V2MoFe (Pmma)

V2MoFe was derived from V2MoMn (Pmma) by replacing Mn by Fe.

Method
We optimised the atoms and lattice with plane-wave r2SCAN in our DFT code, keeping the symmetry. We then ran PBEsol+SOC (VASP) on the result. For comparison we relaxed it with PBEsol (our DFT code).

Computing times, on virtual CPUs of a shared Intel Xeon server
Method | k-points | One run
r2SCAN (our DFT code) | 8×12×4 | 2 min on 2 CPUs
PBEsol (our DFT code) | 8×12×4 | 84 s on 2 CPUs
PBEsol+SOC (VASP) | 8×12×4 | not given
One run is the wall time to compute the 8-atom cell from scratch, at fixed geometry with those k-points, plus any analysis of its bands, orbitals and charges, which differs between methods.

r2SCAN tends to overstate a metal's moments. The density of states is a broadened average over interpolated bands, and can be 20% or more from the value at the Fermi level itself. Bulk V2MoFe was computed with parallel spins. At its relaxed geometry under PBEsol, one antiparallel start ends within 15 meV per magnetic atom, so the true order is left open. That test may not hold for r2SCAN, which finds much larger moments.

Structure
data_V2MoFe
_symmetry_space_group_name_H-M 'Pmma'
_symmetry_Int_Tables_number 51
_cell_length_a 4.227
_cell_length_b 3.03
_cell_length_c 8.402
_cell_angle_alpha 90
_cell_angle_beta 90
_cell_angle_gamma 90
loop_
_atom_site_label
_atom_site_fract_x
_atom_site_fract_y
_atom_site_fract_z
V1 0.75 0 0.1185
V2 0.25 0 0.3719
Fe1 0.25 0.5 0.1196
Mo1 0.25 0.5 0.6325

Properties
Property | Method and value
Formation energy (eV/atom) | PBEsol gives −0.139
Spin moment per atom (μB) | PBEsol gives 0.08, PBEsol+SOC gives 0.10
Volume per atom (Å³) | PBEsol gives 12.73
Bulk modulus (GPa) | PBEsol gives 240
Density of states within 0.4 eV of E_F (states/eV per atom) | PBEsol gives 0.89, PBEsol+SOC gives 0.93
Shear modulus (GPa) | PBEsol gives 97

The hybrid HSE12 in our DFT code has no result, as its electronic state failed the program's own checks.

Stability
At 0 K, PBEsol finds no imaginary vibration at the zone centre.